Crystal record: Fe2Co2Au3 (I4mm)

Fe2Co2Au3 was derived from Fe2Co2Ni3 (I4mm; itself made from Ni by substitution) by replacing Ni by Au.

How was it computed?
VASP relaxed the cell in PBE, with PBE PAW potentials (Fe, Co, Au), a 450 eV cutoff, Gaussian smearing of 0.1 eV. A copy was also relaxed with the machine-learned potential PET-OMat-S.

Computing times, on virtual CPUs of a shared server
Method | k-points | One run
PBE (VASP) | 14×14×14 | 2.6 min on 16 CPUs
PET-OMat-S | n/a | under 1 s on 1 CPU
One run is the wall time to compute the 7-atom cell from scratch, at fixed geometry with those k-points, plus any analysis of its bands, orbitals and charges, which differs between methods.

A machine-learned potential finds that this structure, once disturbed, distorts and gains at least 17 meV per atom. The density of states is a broadened average over interpolated bands, and can be 20% or more from the value at the Fermi level itself. Bulk Fe2Co2Au3 was computed with parallel spins. At its relaxed geometry under PBE, the lower of two antiparallel starts ends within 15 meV per magnetic atom, so the true order is left open.

Where are the atoms?
data_Fe2Co2Au3
_symmetry_space_group_name_H-M 'I4mm'
_symmetry_Int_Tables_number 107
_cell_length_a 2.79
_cell_length_b 2.79
_cell_length_c 25.864
_cell_angle_alpha 90
_cell_angle_beta 90
_cell_angle_gamma 90
loop_
_atom_site_label
_atom_site_fract_x
_atom_site_fract_y
_atom_site_fract_z
Fe1 0 0 0.2982
Fe2 0 0 0.4122
Co1 0 0 0.1487
Co2 0 0 0.8549
Au1 0 0 0.9872
Au2 0 0 0.5767
Au3 0 0 0.7221

What does the calculation predict?
Property | PBE | PET-OMat-S
Formation energy (eV/atom) | 0.120 | 0.116
Spin moment per atom (μB) | 1.31 | n/a
Volume per atom (Å³) | 14.38 | 14.36
Bulk modulus (GPa) | n/a | 149
Density of states at E_F (states/eV per atom) | 1.00 | n/a

It has no band gap in PBE, and the states at the Fermi level are mainly Co d and Fe d.

What is known of its stability?
At 0 K, PET-OMat-S finds it unstable, with imaginary vibration in a supercell of 28 atoms (down to 53i cm⁻¹). In PBE it is unstable against its elements.